Hexagonal Ca2Cu2NAs from first principles

Ca2Cu2NAs was derived from Ca2Cu2PAs (P-6m2) by replacing P by N.

r2SCAN: meta-GGA DFT, gave the structure
HSE06: hybrid DFT, relaxed for itself
PBEsol: plane-wave DFT, relaxed for itself
PET-OMAD-S: machine-learned potential, relaxed for itself

Computing times, on virtual CPUs of a shared Intel Xeon server
Method | k-points | One run
r2SCAN | 10×10×5 | 1.7 min on 1 CPU
PBEsol | 10×10×5 | 60 s on 1 CPU
r2SCAN+D3(BJ) | 10×10×5 | 79 s on 1 CPU
HSE06 | 8×8×4 | 2.3 min on 4 CPUs
HISS | 8×8×4 | 3.4 min on 4 CPUs
PET-OMAD-S | n/a | under 1 s on 1 CPU
One run is the wall time to compute the 6-atom cell from scratch, at fixed geometry with those k-points, plus any analysis of its bands, orbitals and charges, which differs between methods.

A machine-learned potential finds that this structure, once disturbed, distorts and gains at least 133 meV per atom. HSE06 tends to make a metal's bands too wide and its moments too large, so a GGA is often nearer to measurement. The density of states is a broadened average over interpolated bands, and can be 20% or more from the value at the Fermi level itself.

The crystal is hexagonal (P-6m2). Its primitive cell in fractional coordinates:
a, b, c = 3.913, 3.913, 7.598 Å; α, β, γ = 90°, 90°, 120°
N 0.6667 0.3333 0
Ca 0 0 0.225
Ca 0 0 0.775
Cu 0.3333 0.6667 0
Cu 0.6667 0.3333 0.5
As 0.3333 0.6667 0.5

At 0 K, r2SCAN finds it unstable, with imaginary vibration at the zone centre (down to 175i cm⁻¹).

Method | Formation energy (eV/atom) | Volume per atom (Å³) | Density of states at E_F (states/eV per atom) | Highest phonon at Γ (cm⁻¹)
r2SCAN | −0.477 | 16.79 | 0.09 | 304
HSE06 | −0.403 | 16.94 | 0.04 | 299
PBEsol | −0.410 | 16.46 | 0.15 | 314
PET-OMAD-S | −0.427 | 16.38 | n/a | 329

It has no band gap in r2SCAN. It has none in HSE06 or HISS either.